Relaxed structures: Sr2IrNiO6

In Sr2IrNiO6, one Sr atom in 8 was replaced by K, La or Lu. All runs used one cell of 40 atoms, in which the atoms and the lattice relaxed.

Sr2IrNiO6 (I4/m), spin-polarized, relaxed in r2SCAN:
{"group": "I4/m", "cell": {"a": 5.514, "c": 7.938}, "sites": [["Ir", "2b", 0, 0, 0.5], ["Ni", "2a", 0, 0, 0], ["O", "4e", 0, 0, 0.2562], ["O", "8h", 0.2081, 0.2811, 0.5], ["Sr", "4d", 0, 0.5, 0.25]]}

Sr2IrNiO6 (I4/m), spin-polarized, relaxed in HISS:
{"group": "I4/m", "cell": {"a": 5.5, "c": 7.906}, "sites": [["Ir", "2b", 0, 0, 0.5], ["Ni", "2a", 0, 0, 0], ["O", "4e", 0, 0, 0.2599], ["O", "8h", 0.2051, 0.2765, 0.5], ["Sr", "4d", 0, 0.5, 0.25]]}

Sr2IrNiO6 (I4/m), spin-polarized, relaxed in HSE06:
{"group": "I4/m", "cell": {"a": 5.519, "c": 7.948}, "sites": [["Ir", "2b", 0, 0, 0.5], ["Ni", "2a", 0, 0, 0], ["O", "4e", 0, 0, 0.259], ["O", "8h", 0.2036, 0.2799, 0.5], ["Sr", "4d", 0, 0.5, 0.25]]}

K substituting for Sr in Sr2IrNiO6 (I4/m), 1 in 8, spin-polarized, relaxed in r2SCAN:
{"group": "I-4", "cell": {"a": 7.803, "c": 15.822}, "sites": [["Ir", "8g", 0.2493, 0.2499, 0.125], ["K", "2b", 0, 0, 0.5], ["Ni", "8g", 0.2476, 0.751, 0.6242], ["O", "8g", 0.004, 0.28, 0.1265], ["O", "8g", 0.005, 0.7818, 0.8745], ["O", "8g", 0.007, 0.2842, 0.6251], ["O", "8g", 0.007, 0.7738, 0.3715], ["O", "8g", 0.2423, 0.2445, 0.0036], ["O", "8g", 0.2463, 0.7489, 0.7527], ["Sr", "2a", 0, 0, 0], ["Sr", "2c", 0, 0.5, 0.25], ["Sr", "2d", 0, 0.5, 0.75], ["Sr", "4e", 0, 0, 0.2499], ["Sr", "4f", 0, 0.5, 0.0008]]}

K substituting for Sr in Sr2IrNiO6 (I4/m), 1 in 8, spin-polarized, relaxed in PBEsol:
{"group": "I-4", "cell": {"a": 7.73, "c": 15.79}, "sites": [["Ir", "8g", 0.2498, 0.2499, 0.1249], ["K", "2b", 0, 0, 0.5], ["Ni", "8g", 0.2468, 0.751, 0.6239], ["O", "8g", 0.0022, 0.288, 0.1272], ["O", "8g", 0.0031, 0.79, 0.8746], ["O", "8g", 0.0045, 0.7812, 0.3707], ["O", "8g", 0.0048, 0.2926, 0.624], ["O", "8g", 0.2408, 0.2439, 0.0027], ["O", "8g", 0.245, 0.7465, 0.752], ["Sr", "2a", 0, 0, 0], ["Sr", "2c", 0, 0.5, 0.25], ["Sr", "2d", 0, 0.5, 0.75], ["Sr", "4e", 0, 0, 0.2491], ["Sr", "4f", 0, 0.5, 0.0016]]}

K substituting for Sr in Sr2IrNiO6 (I4/m), 1 in 8, spin-polarized, relaxed in HSE06:
{"group": "I-4", "cell": {"a": 7.812, "c": 15.856}, "sites": [["Ir", "8g", 0.249, 0.2496, 0.1251], ["K", "2b", 0, 0, 0.5], ["Ni", "8g", 0.2477, 0.7507, 0.6243], ["O", "8g", 0.0064, 0.2813, 0.1266], ["O", "8g", 0.0076, 0.7835, 0.8745], ["O", "8g", 0.0103, 0.2857, 0.6249], ["O", "8g", 0.0106, 0.7751, 0.3712], ["O", "8g", 0.2419, 0.2449, 0.0052], ["O", "8g", 0.2453, 0.749, 0.754], ["Sr", "2a", 0, 0, 0], ["Sr", "2c", 0, 0.5, 0.25], ["Sr", "2d", 0, 0.5, 0.75], ["Sr", "4e", 0, 0, 0.2496], ["Sr", "4f", 0, 0.5, 0.0009]]}

La substituting for Sr in Sr2IrNiO6 (I4/m), 1 in 8, spin-polarized, relaxed in r2SCAN:
{"group": "I-4", "cell": {"a": 7.808, "c": 15.866}, "sites": [["Ir", "8g", 0.2499, 0.7499, 0.8748], ["La", "2b", 0, 0, 0.5], ["Ni", "8g", 0.2486, 0.7506, 0.1255], ["O", "8g", 0.0039, 0.7967, 0.3778], ["O", "8g", 0.0043, 0.2887, 0.6255], ["O", "8g", 0.0053, 0.7908, 0.8755], ["O", "8g", 0.0059, 0.2919, 0.1234], ["O", "8g", 0.2432, 0.2448, 0.5028], ["O", "8g", 0.2471, 0.7479, 0.2532], ["Sr", "2a", 0, 0, 0], ["Sr", "2c", 0, 0.5, 0.25], ["Sr", "2d", 0, 0.5, 0.75], ["Sr", "4e", 0, 0, 0.25], ["Sr", "4f", 0, 0.5, 0.5011]]}

La substituting for Sr in Sr2IrNiO6 (I4/m), 1 in 8, spin-polarized, relaxed in PBEsol:
{"group": "I-4", "cell": {"a": 7.743, "c": 15.807}, "sites": [["Ir", "8g", 0.2498, 0.75, 0.3748], ["La", "2b", 0, 0, 0.5], ["Ni", "8g", 0.2484, 0.7509, 0.1256], ["O", "8g", 0.0025, 0.8011, 0.3774], ["O", "8g", 0.0027, 0.2932, 0.6261], ["O", "8g", 0.0037, 0.7953, 0.8758], ["O", "8g", 0.0041, 0.2965, 0.1227], ["O", "8g", 0.2411, 0.243, 0.5018], ["O", "8g", 0.2463, 0.253, 0.2479], ["Sr", "2a", 0, 0, 0], ["Sr", "2c", 0, 0.5, 0.25], ["Sr", "2d", 0, 0.5, 0.75], ["Sr", "4e", 0, 0, 0.25], ["Sr", "4f", 0, 0.5, 0.5017]]}

La substituting for Sr in Sr2IrNiO6 (I4/m), 1 in 8, spin-polarized, relaxed in HSE06:
{"group": "I-4", "cell": {"a": 7.819, "c": 15.851}, "sites": [["Ir", "8g", 0.2495, 0.2498, 0.6251], ["La", "2b", 0, 0, 0.5], ["Ni", "8g", 0.2485, 0.7503, 0.1254], ["O", "8g", 0.0059, 0.7982, 0.378], ["O", "8g", 0.0064, 0.2897, 0.6257], ["O", "8g", 0.0082, 0.7914, 0.8757], ["O", "8g", 0.0088, 0.2929, 0.1232], ["O", "8g", 0.2422, 0.2441, 0.5042], ["O", "8g", 0.2464, 0.7479, 0.2549], ["Sr", "2a", 0, 0, 0], ["Sr", "2c", 0, 0.5, 0.25], ["Sr", "2d", 0, 0.5, 0.75], ["Sr", "4e", 0, 0, 0.25], ["Sr", "4f", 0, 0.5, 0.5012]]}

Lu substituting for Sr in Sr2IrNiO6 (I4/m), 1 in 8, spin-polarized, relaxed in r2SCAN:
{"group": "I-4", "cell": {"a": 7.75, "c": 15.899}, "sites": [["Ir", "8g", 0.2457, 0.2461, 0.6244], ["Lu", "2b", 0, 0, 0.5], ["Ni", "8g", 0.2478, 0.2513, 0.3752], ["O", "8g", 0.0026, 0.8132, 0.3807], ["O", "8g", 0.0028, 0.2939, 0.6308], ["O", "8g", 0.0064, 0.7917, 0.8787], ["O", "8g", 0.0081, 0.2968, 0.1186], ["O", "8g", 0.2238, 0.2303, 0.5023], ["O", "8g", 0.2413, 0.2585, 0.2464], ["Sr", "2a", 0, 0, 0], ["Sr", "2c", 0, 0.5, 0.25], ["Sr", "2d", 0, 0.5, 0.75], ["Sr", "4e", 0, 0, 0.2485], ["Sr", "4f", 0, 0.5, 0.5052]]}

Lu substituting for Sr in Sr2IrNiO6 (I4/m), 1 in 8, spin-polarized, relaxed in PBEsol:
{"group": "I-4", "cell": {"a": 7.681, "c": 15.844}, "sites": [["Ir", "8g", 0.2452, 0.7538, 0.3755], ["Lu", "2b", 0, 0, 0.5], ["Ni", "8g", 0.2479, 0.2516, 0.3752], ["O", "8g", 0.0007, 0.8173, 0.3795], ["O", "8g", 0.0009, 0.298, 0.6319], ["O", "8g", 0.0045, 0.7946, 0.8796], ["O", "8g", 0.0053, 0.3003, 0.1172], ["O", "8g", 0.2198, 0.2258, 0.5015], ["O", "8g", 0.2384, 0.2591, 0.2476], ["Sr", "2a", 0, 0, 0], ["Sr", "2c", 0, 0.5, 0.25], ["Sr", "2d", 0, 0.5, 0.75], ["Sr", "4e", 0, 0, 0.2475], ["Sr", "4f", 0, 0.5, 0.5065]]}
